Computed properties of AgNaCu2Se2 (P-3m1)

AgNaCu2Se2 was derived from KNaCu2Se2 (P-3m1) by replacing K by Ag.

Structure relaxed by r2SCAN in the program VASP. Also run on that structure: LAK (VASP). Relaxed separately: PBEsol (VASP) and the machine-learned potential PET-OMat-S.

Computing times, on virtual CPUs of a shared Intel Xeon server
Method | k-points | One run
r2SCAN (VASP) | 10×10×4 | not given
r2SCAN (GPAW) | 10×10×4 | 2.3 min on 4 CPUs
PBEsol (VASP) | 10×10×4 | not given
LAK (VASP) | 10×10×4 | not given
HSE06 (VASP) | 10×10×4 | not given
PET-OMat-S | n/a | under 1 s on 1 CPU
One run is the wall time to compute the 6-atom cell from scratch, at fixed geometry with those k-points, plus any analysis of its bands, orbitals and charges, which differs between methods. HSE06 (VASP) takes its exact exchange from every second k-point along each axis.

The density of states is a broadened average over interpolated bands, and can be 20% or more from the value at the Fermi level itself.

Band gap (eV): r2SCAN gives 0.00, PBEsol gives 0.00, LAK gives 0.20
Formation energy (eV/atom): r2SCAN gives −0.438, PBEsol gives −0.326, PET-OMat-S gives −0.334
Volume per atom (Å³): r2SCAN gives 18.79, PBEsol gives 18.30, PET-OMat-S gives 19.24
Bulk modulus (GPa): PBEsol gives 53, PET-OMat-S gives 45
Density of states at E_F (states/eV per atom): r2SCAN gives 0.04, PBEsol gives 0.05
Shear modulus (GPa): PBEsol gives 16, PET-OMat-S gives 12
Debye temperature from elasticity (K): PBEsol gives 204, PET-OMat-S gives 177
Highest phonon at Γ (cm⁻¹): PBEsol gives 187, PET-OMat-S gives 176

It has no band gap in r2SCAN, and the states at the Fermi level are mainly Cu d and Se p.

At 0 K, PBEsol finds no imaginary vibration at the zone centre.

The crystal is trigonal (P-3m1). Its primitive cell in extended XYZ format, in Å:
6
Lattice="4.0874 0 0 -2.0437 3.5398 0 0 0 7.7931" pbc="T T T"
Na 0 0 3.897
Ag 0 0 0
Cu 0 2.36 1.516
Cu 2.044 1.18 6.277
Se 0 2.36 5.836
Se 2.044 1.18 1.957